Orthorhombic BiInSe3 from first principles

The starting structure is a calculated one from the Alexandria database (agm005723722).

We optimised the atoms and lattice with plane-wave HSE06, keeping the symmetry. We then ran the hybrid HSE03+SOC on the result. For comparison we relaxed it with r2SCAN.

Computing times, on virtual CPUs of a shared AMD EPYC server
Method | k-points | One run
HSE06 | 2×5×2 | 3.3 min on 6 CPUs
r2SCAN | 2×5×2 | 89 s on 2 CPUs
r2SCAN+SOC | 2×5×2 | 2.7 min on 6 CPUs
HSE03+SOC | 2×4×2 | 9.6 min on 16 CPUs
One run is the wall time to compute the 20-atom cell from scratch, at fixed geometry with those k-points, plus any analysis of its bands, orbitals and charges, which differs between methods. Semilocal runs correct the energies, forces and stresses of HSE03+SOC for a coarse k-mesh, and a single run's time leaves them out.

HSE03 is the screened hybrid HSE with about the range that was first printed for it, which is shorter than HSE06's.

Property | Method and value
Band gap (eV) | HSE06 gives 1.90, r2SCAN gives 1.47, HSE03+SOC gives 1.33
Formation energy (eV/atom) | HSE06 gives −0.505, r2SCAN gives −0.553
Volume per atom (Å³) | HSE06 gives 28.52, r2SCAN gives 28.30
Harmonic-mean electron mass (m_e) | r2SCAN gives 0.396

In HSE06 the gap is indirect.

At 0 K, PBEsol in a DFT program finds no imaginary vibration at the zone centre, though the machine-learned potential SevenNet-0 finds it unstable against strain.

The crystal is orthorhombic (Pnma). Its primitive cell in POSCAR format:
BiInSe3
1.0
9.897 0 0
0 4.1075 0
0 0 14.0298
Se In Bi
12 4 4
Direct
0.5053 0.25 0.884
0.4947 0.75 0.116
0.9947 0.75 0.384
0.0053 0.25 0.616
0.6643 0.25 0.4721
0.3357 0.75 0.5279
0.8357 0.75 0.9721
0.1643 0.25 0.0279
0.8039 0.25 0.2011
0.1961 0.75 0.7989
0.6961 0.75 0.7011
0.3039 0.25 0.2989
0.644 0.25 0.0471
0.356 0.75 0.9529
0.856 0.75 0.5471
0.144 0.25 0.4529
0.5262 0.25 0.6383
0.4738 0.75 0.3617
0.9738 0.75 0.1383
0.0262 0.25 0.8617